Relaxed structures from a DFT study of interstitial P in In2O3 (Ia-3)

They can include metastable forms and reference structures, such as a clean host or a free molecule. Learned potentials proposed many of the starting structures, and made any amorphous part.

A periodic cell (In64O96P, charge +4, atomic moments summing to 0.7 μB), relaxed in r2SCAN:
161
Lattice="-10.1568 -10.1568 0 -10.1568 0 -10.1568 0 -10.1568 -10.1568" pbc="T T T"
In -10.155 -10.142 -20.272
O -11.563 -11.504 -19.315
O -16.563 -16.207 -18.867
O -14.26 -13.827 -18.937
In -12.389 -10.2 -17.774
In -13.021 -15.249 -17.737
In -15.219 -12.696 -17.413
In -10.211 -7.655 -17.439
O -16.116 -18.939 -16.626
O -14.255 -16.668 -16.563
O -16.596 -14.283 -16.642
O -11.161 -11.63 -16.572
O -13.9 -11.136 -16.622
O -8.773 -9.088 -16.504
O -13.819 -13.899 -16.174
O -11.547 -8.835 -16.157
O -19.183 -16.51 -15.954
In -17.778 -13.051 -15.277
In -10.176 -10.271 -15.32
In -7.368 -7.989 -15.317
In -12.678 -17.441 -15.216
In -15.197 -15.222 -15.216
In -10.137 -15.232 -15.186
In -12.713 -12.38 -15.19
In -15.257 -10.178 -15.21
In -5.088 -10.166 -15.209
P -9.47 -6.19 -14.48
O -13.84 -18.966 -14.256
O -16.576 -16.58 -14.321
O -13.825 -8.829 -14.266
O -11.563 -13.885 -14.205
O -8.723 -11.357 -14.227
O -10.978 -6.294 -14.178
O -19.094 -15.003 -13.973
O -11.108 -16.668 -13.853
O -16.36 -13.829 -13.865
O -14.279 -11.61 -13.877
O -13.872 -16.194 -13.783
O -8.79 -14.199 -13.759
O -11.475 -11.095 -13.802
O -6.485 -9.192 -13.795
O -8.924 -7.482 -13.796
In -15.193 -17.764 -13.018
In -10.17 -12.691 -12.981
In -13.05 -10.167 -12.694
In -12.373 -4.997 -12.683
In -17.367 -15.3 -12.627
In -12.345 -15.24 -12.65
In -7.849 -10.251 -12.609
In -2.909 -10.106 -12.635
In -10.14 -17.784 -12.326
In -15.264 -12.695 -12.343
In -5.054 -12.721 -12.303
In -10.137 -7.587 -12.028
O -13.919 -14.259 -11.575
O -16.587 -11.14 -11.554
O -11.468 -9.171 -11.608
O -11.494 -19.335 -11.546
O -8.812 -16.199 -11.511
O -9.156 -11.597 -11.473
O -6.35 -11.158 -11.527
O -14.244 -8.737 -11.499
O -4.13 -8.733 -11.465
O -6.059 -6.546 -11.494
O -11.123 -3.647 -11.475
O -11.141 -13.802 -11.407
O -19.347 -11.568 -11.441
O -8.795 -5.976 -11.434
O -8.667 -8.848 -11.193
O -11.614 -6.372 -11.185
O -11.571 -16.57 -11.062
O -16.692 -13.898 -11.121
O -6.487 -13.914 -11.1
O -13.811 -11.489 -11.123
O -3.624 -11.498 -11.095
In -15.236 -10.158 -10.153
In -10.15 -10.158 -10.172
In -5.123 -5.07 -10.181
In -7.6 -17.434 -10.137
In -10.175 -15.245 -10.097
In -12.721 -13.02 -10.142
In -7.561 -12.364 -10.139
In -17.77 -12.347 -10.111
In -5.046 -10.173 -10.103
In -12.716 -7.964 -10.149
In -2.543 -7.975 -10.147
In -7.603 -7.27 -10.089
In -15.217 -5.088 -10.134
In -10.147 -5.029 -10.07
In -12.706 -2.872 -10.093
O -3.747 -6.467 -9.268
O -8.743 -13.864 -9.212
O -11.586 -11.47 -9.198
O -16.646 -8.808 -9.168
O -6.522 -8.837 -9.182
O -13.773 -6.411 -9.184
O -8.708 -3.715 -9.119
O -14.296 -13.8 -8.834
O -16.198 -11.581 -8.802
O -6.038 -11.587 -8.777
O -8.774 -11.065 -8.774
O -11.105 -8.717 -8.849
O -0.993 -8.749 -8.786
O -9.19 -6.506 -8.769
O -9.151 -16.626 -8.657
O -13.883 -9.198 -8.738
O -3.742 -9.179 -8.694
O -6.425 -6.03 -8.712
O -11.493 -4.104 -8.692
O -8.826 -0.931 -8.659
O -11.475 -14.25 -8.53
In -10.092 -12.564 -8.078
In -15.182 -7.61 -7.982
In -5.138 -7.65 -7.96
In -10.136 -2.55 -7.924
In -3.062 -5.163 -7.77
In -7.92 -15.14 -7.692
In -17.412 -10.161 -7.62
In -12.359 -10.153 -7.624
In -7.263 -10.152 -7.586
In -7.934 -5.076 -7.554
In -5.073 -2.53 -7.275
In -10.155 -7.627 -7.245
O -1.494 -6.132 -6.638
O -9.181 -13.773 -6.471
O -13.919 -11.122 -6.504
O -8.825 -9.216 -6.473
O -11.48 -6.058 -6.458
O -6.344 -4.084 -6.473
O -11.134 -11.728 -6.379
O -6.06 -8.746 -6.39
O -4.2 -6.495 -6.443
O -9.151 -3.638 -6.358
O -11.592 -8.867 -6.055
O -6.522 -11.509 -6.028
O -8.715 -6.423 -6
O -3.423 -3.789 -6.032
O -6.513 -1.328 -6.023
In -11.093 -14.408 -5.946
In -2.657 -7.334 -5.185
In -10.147 -10.185 -5.081
In -12.815 -12.189 -4.997
In -7.61 -7.962 -5.036
In -5.043 -5.06 -5.045
In -7.593 -2.862 -5.036
O -6.454 -6.414 -4.078
O -8.805 -11.692 -4.039
O -1.455 -3.598 -4.042
O -9.183 -8.803 -3.711
O -3.604 -6.07 -3.689
O -6.008 -3.649 -3.717
O -4.168 -1.373 -3.672
O -11.543 -11.023 -3.644
O -6.423 -9.206 -3.623
In -5.072 -7.623 -2.861
In -10.307 -12.543 -2.77
In -7.956 -10.168 -2.501
In -7.269 -5.084 -2.506
O -3.73 -4.104 -1.391
O -6.024 -6.508 -1.319
O -8.73 -8.812 -0.929

A periodic cell (In32O48P, charge +5), relaxed in r2SCAN:
81
Lattice="0 0 -10.1568 0 10.1568 0 10.1568 0 0" pbc="T T T"
O 3.734 1.336 -9.206
O 6.448 3.762 -9.203
O 1.404 6.474 -9.189
O 8.765 8.759 -9.118
O 4.138 8.675 -8.861
O 6.529 1.048 -8.819
O 0.885 3.67 -8.835
O 8.733 5.929 -8.803
O 6.012 6.49 -8.82
O 3.668 4.093 -8.748
O 9.818 0.951 -8.502
O 1.393 9.304 -8.537
In 5.059 2.622 -7.97
In 10.03 7.32 -7.993
P 0.519 0.001 -7.619
In 3.322 0.001 -7.619
In 7.793 0.001 -7.618
In 2.198 5.079 -7.618
In 7.184 5.079 -7.618
In 5.059 7.535 -7.267
In 10.03 2.838 -7.243
O 1.395 0.855 -6.702
O 9.82 9.207 -6.734
O 3.668 6.065 -6.488
O 4.139 1.483 -6.376
O 6.011 3.667 -6.418
O 8.733 4.228 -6.434
O 0.885 6.486 -6.402
O 6.529 9.109 -6.417
O 8.764 1.398 -6.118
O 1.404 3.683 -6.047
O 6.449 6.395 -6.034
O 3.734 8.822 -6.032
In 7.558 2.927 -5.057
In 5.021 5.089 -5.065
In 2.509 7.321 -5.066
In 5.087 0.022 -5.014
In 2.595 2.269 -5.033
In 0.006 5.067 -5
In 7.402 7.827 -4.872
In 9.988 0.167 -4.769
O 6.522 1.34 -4.122
O 3.634 3.785 -4.096
O 8.713 6.42 -4.104
O 1.34 8.886 -4.106
O 1.008 1.514 -3.76
O 3.725 0.997 -3.66
O 9.161 3.637 -3.731
O 6.384 4.126 -3.651
O 1.338 6.066 -3.657
O 4.072 6.533 -3.749
O 5.951 8.749 -3.676
O 8.711 9.14 -3.669
In 5.042 2.587 -2.901
In 0.002 7.571 -2.898
In 2.239 0 -2.54
In 7.182 0 -2.54
In 2.867 5.079 -2.54
In 7.921 5.079 -2.54
In 0.002 2.586 -2.182
In 5.043 7.571 -2.179
O 8.711 1.016 -1.41
O 5.951 1.408 -1.404
O 1.338 4.092 -1.423
O 6.385 6.032 -1.429
O 3.725 9.16 -1.421
O 4.071 3.625 -1.331
O 9.162 6.521 -1.349
O 1.007 8.643 -1.32
O 1.341 1.271 -0.973
O 8.713 3.738 -0.977
O 3.634 6.373 -0.985
O 6.522 8.818 -0.957
In 9.989 9.991 -0.31
In 7.402 2.331 -0.208
In 0.005 5.09 -0.08
In 5.086 10.136 -0.067
In 2.509 2.837 -0.014
In 5.021 5.069 -0.015
In 7.559 7.23 -0.023
In 2.594 7.887 -0.048

A periodic cell (In64O96P, charge +5), relaxed in r2SCAN:
161
Lattice="-10.1568 -10.1568 0 -10.1568 0 -10.1568 0 -10.1568 -10.1568" pbc="T T T"
O -11.533 -11.558 -19.275
O -14.276 -13.845 -18.973
O -16.628 -16.239 -18.902
O -10.474 -9.216 -18.652
In -13.07 -15.301 -17.785
In -12.499 -10.155 -17.774
P -9.608 -10.158 -17.774
In -15.254 -12.744 -17.451
In -10.259 -7.325 -17.374
O -10.474 -11.099 -16.895
O -8.742 -9.302 -16.859
O -16.576 -14.285 -16.656
O -14.267 -16.68 -16.576
O -13.742 -11.223 -16.581
O -16.172 -18.815 -16.526
O -11.533 -8.756 -16.272
O -18.884 -16.634 -16.197
O -13.826 -13.932 -16.227
In -12.681 -17.445 -15.246
In -15.232 -15.251 -15.242
In -17.744 -13.028 -15.227
In -5.028 -10.163 -15.172
In -7.53 -7.893 -15.186
In -10.135 -5.042 -15.17
In -12.911 -12.503 -15.034
In -10.314 -9.994 -14.913
O -11.577 -13.902 -14.274
O -8.808 -11.425 -14.287
O -13.778 -8.823 -14.3
O -13.79 -18.969 -14.246
O -16.636 -16.54 -14.248
O -11.13 -16.663 -13.882
O -16.173 -13.809 -13.902
O -14.354 -11.54 -13.852
O -11.609 -11.197 -13.879
O -9.127 -8.635 -13.94
O -11.122 -6.519 -13.906
O -13.879 -16.207 -13.821
O -18.94 -14.26 -13.795
O -8.826 -14.253 -13.828
O -6.415 -9.182 -13.814
In -15.231 -17.75 -13.058
In -10.138 -12.719 -13.029
In -17.403 -15.234 -12.696
In -12.354 -15.237 -12.697
In -7.922 -10.166 -12.676
In -2.913 -10.185 -12.708
In -13.07 -10.127 -12.684
In -12.367 -5.078 -12.694
In -10.14 -17.754 -12.363
In -5.09 -12.718 -12.353
In -15.229 -12.72 -12.335
In -10.143 -7.591 -12.335
O -8.826 -16.219 -11.566
O -13.878 -14.264 -11.573
O -16.57 -11.13 -11.578
O -6.402 -11.15 -11.582
O -11.461 -9.205 -11.649
O -8.783 -6.053 -11.598
O -11.609 -19.275 -11.512
O -11.129 -13.811 -11.512
O -19.282 -11.679 -11.453
O -9.18 -11.579 -11.516
O -4.198 -8.772 -11.541
O -14.243 -8.703 -11.516
O -6.016 -6.505 -11.49
O -11.122 -3.638 -11.485
O -8.711 -8.817 -11.151
O -11.578 -16.571 -11.119
O -16.635 -13.93 -11.144
O -6.522 -13.907 -11.123
O -13.789 -11.501 -11.147
O -3.621 -11.488 -11.091
O -11.582 -6.424 -11.148
In -2.755 -7.812 -10.359
In -7.654 -17.469 -10.166
In -15.23 -15.218 -10.15
In -10.153 -15.196 -10.17
In -17.684 -12.42 -10.207
In -7.616 -12.361 -10.151
In -10.145 -10.164 -10.162
In -5.091 -10.177 -10.165
In -15.183 -10.149 -10.22
In -12.677 -7.964 -10.169
In -7.586 -7.286 -10.165
In -10.133 -5.115 -10.222
In -12.747 -2.939 -10.185
In -12.678 -13.026 -10.15
O -8.73 -13.899 -9.176
O -11.566 -11.494 -9.177
O -16.623 -8.829 -9.221
O -6.437 -8.806 -9.177
O -13.825 -6.427 -9.228
O -3.669 -6.381 -9.165
O -8.725 -3.679 -9.196
O -16.172 -11.654 -8.866
O -9.269 -16.682 -8.827
O -14.264 -13.788 -8.817
O -6.008 -11.569 -8.808
O -3.587 -9.089 -8.81
O -11.126 -8.727 -8.844
O -9.172 -6.476 -8.832
O -11.56 -4.226 -8.811
O -11.493 -14.271 -8.725
O -8.794 -11.133 -8.736
O -13.91 -9.198 -8.734
O -6.418 -6.027 -8.737
O -8.743 -0.856 -8.534
In -15.208 -7.574 -7.997
In -10.258 -2.833 -8.019
In -10.154 -12.696 -7.94
In -5.098 -7.567 -7.939
In -7.949 -15.214 -7.629
In -16.941 -10.156 -7.617
In -12.348 -10.157 -7.618
In -7.263 -10.157 -7.617
In -7.947 -5.099 -7.606
In -2.912 -5.012 -7.607
In -10.151 -7.62 -7.296
In -5.049 -2.581 -7.239
O -13.911 -11.113 -6.501
O -8.793 -9.182 -6.497
O -11.493 -6.046 -6.512
O -6.468 -4.074 -6.491
O -9.174 -13.837 -6.402
O -11.127 -11.589 -6.392
O -6.008 -8.744 -6.427
O -4.119 -6.466 -6.418
O -1.402 -5.932 -6.425
O -9.268 -3.634 -6.409
O -6.436 -11.507 -6.055
O -11.566 -8.82 -6.06
O -8.729 -6.416 -6.06
O -3.668 -3.728 -6.008
O -6.467 -1.327 -6.013
In -12.677 -12.35 -5.066
In -10.146 -10.151 -5.074
In -5.091 -10.134 -5.068
In -7.616 -7.952 -5.082
In -10.153 -5.121 -5.067
In -5.113 -5.053 -5.058
In -7.653 -2.846 -5.07
In -2.589 -7.217 -5.049
O -8.71 -11.496 -4.085
O -6.519 -6.406 -4.113
O -1.426 -3.734 -4.086
O -6.402 -9.161 -3.651
O -9.181 -8.735 -3.719
O -6.088 -3.625 -3.74
O -4.086 -1.452 -3.718
O -11.46 -11.108 -3.587
O -3.763 -6.031 -3.639
In -10.142 -12.723 -2.901
In -5.089 -7.592 -2.881
In -7.922 -10.148 -2.559
In -7.292 -5.079 -2.54
O -3.764 -4.124 -1.438
O -6.089 -6.531 -1.338
O -8.809 -8.89 -0.947
In -0.157 -0.166 -0.322
In -5.116 -5.101 -0.019

A periodic cell (In32O48P, charge +4, atomic moments summing to 0.7 μB), relaxed in r2SCAN:
81
Lattice="0 0 -10.1568 0 10.1568 0 10.1568 0 0" pbc="T T T"
In 7.679 2.184 -10.13
In 2.438 2.888 -10.133
In 10.149 5.088 -10.089
In 7.648 7.252 -10.112
In 2.475 7.973 -10.112
In 10.128 10.139 -10.089
O 3.572 1.289 -9.217
O 6.543 3.779 -9.209
O 1.436 6.405 -9.138
O 8.685 8.822 -9.138
O 6.393 0.949 -8.8
O 3.722 4.128 -8.804
O 6.057 6.497 -8.798
O 4.064 8.733 -8.797
O 9.15 1.406 -8.738
O 0.967 3.663 -8.739
O 8.845 6.057 -8.702
O 1.276 9.168 -8.703
In 5.054 2.537 -8.401
In 10.138 7.613 -7.934
In 7.327 5.117 -7.663
In 2.79 10.112 -7.665
In 2.228 5.088 -7.575
In 7.893 10.141 -7.575
In 10.136 2.536 -7.267
In 5.063 7.617 -7.307
O 1.372 0.967 -6.474
O 4.169 1.668 -6.488
O 5.915 3.467 -6.471
O 8.742 4.101 -6.47
O 3.793 6.054 -6.41
O 0.97 6.5 -6.405
O 9.152 8.728 -6.406
O 6.331 9.18 -6.409
O 6.582 6.395 -6.082
O 3.544 8.844 -6.082
O 8.732 1.313 -5.956
O 1.391 3.758 -5.958
P 5.051 2.551 -5.606
In 10.127 5.154 -5.075
In 2.479 7.26 -5.072
In 7.647 7.97 -5.07
In 10.153 10.073 -5.076
In 2.222 2.168 -4.94
In 7.897 2.9 -4.935
In 5.239 5.393 -4.891
In 4.891 9.839 -4.889
O 5.995 1.644 -4.774
O 4.117 3.431 -4.728
O 8.697 6.421 -4.073
O 1.426 8.806 -4.073
O 3.661 1.037 -3.676
O 6.465 4.024 -3.67
O 0.829 1.349 -3.646
O 9.295 3.722 -3.646
O 1.323 6.054 -3.626
O 4.042 6.494 -3.626
O 6.084 8.733 -3.625
O 8.804 9.176 -3.624
In 10.141 7.613 -2.832
In 5.059 2.535 -2.707
In 7.988 5.093 -2.471
In 2.136 10.133 -2.472
In 2.735 5.272 -2.325
In 7.391 9.952 -2.321
In 10.138 2.535 -2.097
In 5.062 7.614 -2.095
O 8.824 0.95 -1.358
O 6.107 1.331 -1.438
O 4.012 3.735 -1.433
O 1.296 4.123 -1.36
O 6.4 6.031 -1.435
O 3.722 9.193 -1.437
O 9.187 6.503 -1.295
O 0.936 8.724 -1.294
O 1.392 1.333 -0.924
O 8.727 3.737 -0.922
O 3.65 6.476 -0.867
O 6.473 8.751 -0.864
In 5.081 5.141 -0.001
In 5.039 10.087 -0.002

A periodic cell (In64O96P, charge +4, atomic moments summing to 0.7 μB), relaxed in r2SCAN:
161
Lattice="-10.1568 -10.1568 0 -10.1568 0 -10.1568 0 -10.1568 -10.1568" pbc="T T T"
In -10.177 -10.177 -20.276
O -11.607 -11.496 -19.304
O -14.24 -13.808 -18.989
O -16.581 -16.215 -18.947
In -13.029 -15.241 -17.776
In -12.389 -10.167 -17.737
In -15.226 -12.716 -17.47
In -10.134 -7.632 -17.444
O -16.573 -14.242 -16.681
O -8.818 -9.179 -16.662
O -16.209 -18.895 -16.596
O -14.259 -16.655 -16.596
O -11.138 -11.571 -16.566
O -13.968 -11.108 -16.585
O -18.912 -16.562 -16.22
O -13.81 -13.878 -16.212
O -11.597 -8.833 -16.125
In -12.672 -12.365 -15.252
In -12.696 -17.453 -15.242
In -15.227 -15.231 -15.246
In -10.196 -15.224 -15.239
In -17.799 -13.057 -15.249
In -10.113 -10.174 -15.239
In -7.614 -7.941 -15.24
In -15.4 -10.481 -15.073
In -12.399 -7.229 -15.125
O -13.803 -19 -14.267
O -16.663 -16.55 -14.268
O -11.582 -13.884 -14.261
O -8.726 -11.513 -14.262
O -11.122 -16.671 -13.9
O -16.184 -13.748 -13.932
O -9.188 -8.726 -13.901
O -13.896 -16.216 -13.826
O -8.822 -14.275 -13.815
O -18.966 -14.244 -13.809
O -14.191 -11.521 -13.784
O -11.486 -11.122 -13.814
O -6.413 -9.177 -13.825
O -11.001 -6.424 -13.832
In -15.232 -17.775 -13.045
In -10.154 -12.699 -13.037
In -17.426 -15.226 -12.717
In -12.364 -15.247 -12.712
In -7.945 -10.151 -12.714
In -2.884 -10.169 -12.716
In -12.295 -5.054 -12.645
In -7.419 -15.041 -12.485
In -12.888 -10.357 -12.484
In -10.219 -17.787 -12.323
In -15.26 -12.711 -12.323
In -5.048 -12.685 -12.323
In -10.089 -7.61 -12.323
O -11.505 -19.387 -11.567
O -8.852 -16.229 -11.567
O -13.888 -14.249 -11.602
O -16.563 -11.095 -11.613
O -6.42 -11.147 -11.604
O -11.455 -9.167 -11.565
O -14.165 -8.815 -11.638
O -8.804 -6.01 -11.569
O -11.125 -13.823 -11.511
O -19.357 -11.597 -11.469
O -9.183 -11.575 -11.512
O -4.119 -8.734 -11.482
O -6.032 -6.503 -11.484
O -11.109 -3.642 -11.471
O -11.6 -16.578 -11.127
O -16.686 -13.878 -11.15
O -3.623 -11.517 -11.149
O -8.707 -8.819 -11.128
O -11.543 -6.42 -11.115
O -6.462 -13.853 -11.038
O -13.845 -11.544 -11.038
In -15.239 -15.173 -10.209
In -10.169 -15.245 -10.159
In -12.668 -13.06 -10.16
In -7.639 -12.336 -10.162
In -10.137 -10.152 -10.161
In -5.069 -10.221 -10.209
In -2.494 -7.998 -10.184
In -7.658 -7.24 -10.187
In -7.66 -17.453 -10.138
In -17.793 -12.355 -10.145
In -15.252 -10.167 -10.144
In -12.646 -7.941 -10.137
In -15.211 -5.071 -10.143
In -10.13 -5.06 -10.121
In -12.67 -2.883 -10.146
O -8.727 -13.903 -9.217
O -11.58 -11.492 -9.218
O -6.574 -8.868 -9.226
O -16.645 -8.81 -9.222
O -13.818 -6.428 -9.221
O -3.577 -6.372 -9.222
O -8.7 -3.742 -9.147
O -9.203 -16.659 -8.817
O -11.457 -14.252 -8.753
O -14.257 -13.818 -8.82
O -16.224 -11.585 -8.833
O -6.05 -11.578 -8.823
O -8.849 -11.145 -8.756
O -13.883 -9.179 -8.793
O -3.75 -9.224 -8.769
O -11.103 -8.739 -8.817
O -1.002 -8.747 -8.767
O -9.15 -6.492 -8.768
O -6.404 -6.013 -8.774
O -11.482 -4.113 -8.714
O -8.826 -0.969 -8.714
In -5.077 -7.618 -8.453
In -10.154 -12.697 -7.987
In -15.232 -7.619 -7.968
In -10.154 -2.542 -7.943
In -7.34 -10.204 -7.706
In -2.812 -5.035 -7.703
In -7.947 -15.229 -7.646
In -17.437 -10.153 -7.62
In -12.362 -10.166 -7.647
In -7.919 -5.071 -7.581
In -10.174 -7.608 -7.289
In -5.084 -2.523 -7.312
O -11.129 -11.599 -6.45
O -13.894 -11.151 -6.524
O -8.759 -9.196 -6.507
O -5.952 -8.511 -6.505
O -4.223 -6.693 -6.497
O -11.491 -6.061 -6.508
O -1.396 -6.048 -6.505
O -9.181 -13.796 -6.449
O -6.341 -4.132 -6.427
O -9.172 -3.67 -6.409
O -6.6 -11.453 -6.112
O -11.555 -8.834 -6.063
O -3.551 -3.782 -6.111
O -6.5 -1.36 -6.056
O -8.711 -6.408 -5.97
P -5.081 -7.611 -5.636
In -10.12 -15.173 -5.1
In -12.667 -12.337 -5.092
In -10.191 -10.223 -5.102
In -7.636 -2.876 -5.095
In -5.083 -0.006 -5.09
In -7.91 -8.014 -4.971
In -4.906 -4.757 -4.916
O -4.141 -8.505 -4.785
O -6.015 -6.734 -4.759
O -8.714 -11.487 -4.111
O -1.438 -3.75 -4.111
O -4.126 -1.49 -3.775
O -11.5 -11.149 -3.653
O -6.477 -9.119 -3.697
O -9.307 -8.815 -3.675
O -3.672 -6.126 -3.696
O -6.117 -3.72 -3.627
In -10.155 -12.696 -2.867
In -5.075 -7.62 -2.731
In -8.013 -10.185 -2.487
O -6.14 -6.426 -1.479
O -3.744 -4.144 -1.456
O -8.766 -8.819 -0.956

A periodic cell (In32O48P, charge +4, atomic moments summing to 0.7 μB), relaxed in r2SCAN:
81
Lattice="0 0 -10.1568 0 10.1568 0 10.1568 0 0" pbc="T T T"
In 5.038 5.055 -10.123
In 2.615 2.95 -10.048
In 7.47 7.12 -10.037
O 3.866 1.366 -9.226
O 6.508 3.757 -9.172
O 1.388 6.586 -9.123
P 0.772 0.711 -9.02
O 8.596 8.684 -9.049
O 1.063 9.355 -8.912
O 9.452 1.146 -8.849
O 0.917 3.805 -8.792
O 5.934 6.459 -8.754
O 4.091 8.715 -8.843
O 6.607 1.027 -8.73
O 3.73 4.121 -8.651
O 8.772 5.968 -8.703
In 5.139 2.574 -7.925
In 10.03 7.514 -7.849
O 1.469 1.281 -7.748
In 3.208 0.032 -7.623
In 2.204 5.128 -7.59
In 7.213 5.08 -7.565
In 7.953 10.117 -7.527
In 10.073 2.807 -7.243
In 5.061 7.6 -7.227
O 3.736 6.052 -6.469
O 6.383 9.196 -6.48
O 4.055 1.494 -6.353
O 6.045 3.655 -6.372
O 8.76 4.2 -6.415
O 0.947 6.452 -6.373
O 9.185 8.756 -6.308
O 8.918 1.392 -6.085
O 1.424 3.649 -5.988
O 6.496 6.436 -6.015
O 3.637 8.85 -6.039
In 5.079 0.018 -5.063
In 7.623 2.919 -5.05
In 2.566 7.245 -5.087
In 0.02 5.045 -5.012
In 5.099 5.111 -5.033
In 7.582 7.928 -5.017
In 10.033 0.01 -4.88
In 2.62 2.301 -4.939
O 6.516 1.37 -4.183
O 1.412 8.812 -4.215
O 8.732 6.4 -4.071
O 3.707 3.794 -4.037
O 9.194 3.637 -3.709
O 4.107 6.534 -3.718
O 6.038 8.747 -3.727
O 3.792 1 -3.615
O 1.052 1.38 -3.615
O 6.439 4.129 -3.622
O 1.389 5.979 -3.638
O 8.834 9.165 -3.434
In 0.085 7.497 -2.986
In 5.114 2.602 -2.848
In 2.328 10.01 -2.661
In 7.165 0.083 -2.625
In 2.911 5.07 -2.488
In 7.944 5.105 -2.52
In 10.132 2.577 -2.167
In 5.115 7.589 -2.197
O 1.063 8.73 -1.457
O 8.8 1.023 -1.442
O 6.062 1.445 -1.359
O 1.371 3.992 -1.373
O 6.399 6.028 -1.395
O 3.818 9.176 -1.411
O 4.111 3.635 -1.289
O 9.212 6.736 -1.244
O 8.749 3.808 -0.95
O 3.652 6.401 -0.953
O 6.697 8.853 -0.951
In 9.328 9.274 -0.751
O 1.285 1.241 -0.211
In 7.578 2.273 -0.064
In 0.025 5.171 -0.011
In 2.571 7.952 -0.044
In 5.204 10.142 -0.005

A periodic cell (In32O48P, charge +5), relaxed in HSE06:
81
Lattice="0 0 -10.1568 0 10.1568 0 10.1568 0 0" pbc="T T T"
In 2.599 2.852 -10.086
In 10.147 5.103 -10.056
In 7.59 7.286 -10.139
In 2.601 7.929 -10.124
In 0.019 10.132 -10.126
In 5.114 10.116 -10.146
O 6.48 3.698 -9.27
O 3.669 1.304 -9.184
O 1.435 6.459 -9.173
O 8.736 8.813 -9.193
O 6.435 0.951 -8.755
O 9.201 1.416 -8.849
O 6.04 6.492 -8.837
O 4.119 8.715 -8.804
O 3.772 4.103 -8.743
O 1.353 9.23 -8.698
O 1.032 3.676 -8.593
O 8.841 6.04 -8.637
In 0.034 7.679 -8.057
In 5.09 2.499 -8.018
In 7.147 5.015 -7.747
In 2.29 5.173 -7.708
In 7.921 10.112 -7.664
In 2.914 10.129 -7.625
In 10.115 2.461 -7.281
In 5.101 7.609 -7.305
O 8.686 4.011 -6.633
O 4.184 1.334 -6.48
O 5.979 3.634 -6.475
O 3.779 6.045 -6.504
O 6.401 9.156 -6.518
O 1.011 6.502 -6.42
O 9.154 8.546 -6.416
O 1.38 0.991 -6.307
O 8.746 1.26 -6.064
O 3.643 8.793 -6.055
O 6.66 6.335 -6.02
O 1.141 3.696 -5.727
In 9.408 5.696 -5.737
In 2.806 2.125 -5.151
In 7.49 2.777 -5.22
In 10.144 9.962 -5.231
In 5.14 5.08 -5.078
In 2.584 7.274 -5.12
In 5.054 10.086 -5.068
In 7.499 8.047 -5.044
P 0.723 3.849 -4.252
O 3.813 3.675 -4.168
O 6.438 1.303 -4.137
O 9.357 3.839 -4.027
O 8.726 6.559 -4.021
O 1.356 8.701 -4.043
O 1.261 5.189 -3.75
O 3.634 0.871 -3.664
O 6.592 4.065 -3.709
O 3.964 6.451 -3.722
O 6.002 8.71 -3.713
O 8.803 9.312 -3.692
O 1.232 2.564 -3.56
In 5.142 2.524 -2.878
In 9.981 7.795 -2.751
In 7.245 0.015 -2.524
In 7.947 5.129 -2.507
In 2.971 4.974 -2.448
In 2.307 10.017 -2.441
In 5.074 7.571 -2.186
In 0.043 2.524 -1.788
O 8.846 0.959 -1.414
O 6.06 1.393 -1.355
O 4.139 3.589 -1.355
O 6.404 6.042 -1.436
O 3.796 9.106 -1.372
O 9.175 6.511 -1.304
O 1 8.715 -1.297
O 1.383 4.125 -1.173
O 1.503 1.257 -0.989
O 8.724 3.77 -1.006
O 3.656 6.373 -0.968
O 6.531 8.803 -0.99
In 7.592 2.163 -0.014
In 5.083 5.053 -0.036

A periodic cell (In32O48P, charge +4, net moment 1 μB), relaxed in HSE06:
81
Lattice="0 0 -10.1568 0 10.1568 0 10.1568 0 0" pbc="T T T"
In 2.592 2.85 -10.086
In 10.146 5.101 -10.058
In 7.592 7.282 -10.137
In 2.598 7.931 -10.126
In 0.018 10.13 -10.131
In 5.112 10.114 -10.144
O 6.479 3.696 -9.27
O 3.67 1.304 -9.184
O 1.433 6.457 -9.178
O 8.736 8.814 -9.191
O 9.2 1.415 -8.852
O 6.436 0.948 -8.753
O 6.038 6.488 -8.838
O 4.12 8.713 -8.804
O 3.77 4.1 -8.74
O 1.356 9.232 -8.702
O 1.032 3.674 -8.603
O 8.836 6.04 -8.637
In 0.038 7.682 -8.056
In 5.092 2.498 -8.017
In 7.147 5.013 -7.744
In 2.288 5.174 -7.705
In 7.925 10.112 -7.657
In 2.913 10.13 -7.623
In 10.116 2.46 -7.284
In 5.101 7.606 -7.301
O 8.686 4.005 -6.634
O 4.195 1.336 -6.479
O 5.98 3.637 -6.473
O 3.78 6.043 -6.501
O 6.402 9.157 -6.513
O 1.022 6.511 -6.432
O 9.157 8.556 -6.414
O 1.388 1.004 -6.323
O 8.751 1.261 -6.061
O 3.645 8.796 -6.054
O 6.645 6.346 -6.026
In 9.401 5.717 -5.76
O 1.143 3.713 -5.733
In 2.81 2.128 -5.154
In 7.494 2.776 -5.218
In 10.151 9.972 -5.214
In 5.139 5.082 -5.074
In 2.585 7.273 -5.118
In 5.058 10.087 -5.066
In 7.5 8.045 -5.037
P 0.725 3.862 -4.257
O 3.811 3.68 -4.165
O 6.445 1.3 -4.132
O 9.361 3.824 -4.017
O 8.714 6.546 -4.017
O 1.362 8.697 -4.039
O 1.253 5.204 -3.752
O 3.644 0.879 -3.662
O 6.588 4.059 -3.706
O 3.967 6.449 -3.716
O 5.996 8.708 -3.71
O 8.797 9.298 -3.684
O 1.253 2.582 -3.567
In 5.139 2.518 -2.878
In 9.985 7.783 -2.752
In 7.245 0.009 -2.521
In 7.944 5.126 -2.507
In 2.299 10.017 -2.451
In 2.967 4.973 -2.448
In 5.072 7.57 -2.184
In 0.039 2.521 -1.809
O 8.845 0.956 -1.416
O 6.059 1.39 -1.352
O 4.137 3.586 -1.353
O 6.4 6.038 -1.435
O 3.792 9.11 -1.375
O 9.175 6.505 -1.298
O 0.999 8.71 -1.293
O 1.381 4.125 -1.181
O 1.5 1.261 -0.991
O 8.722 3.763 -1.009
O 3.654 6.372 -0.964
O 6.527 8.799 -0.984
In 7.594 2.16 -0.013
In 5.08 5.051 -0.034
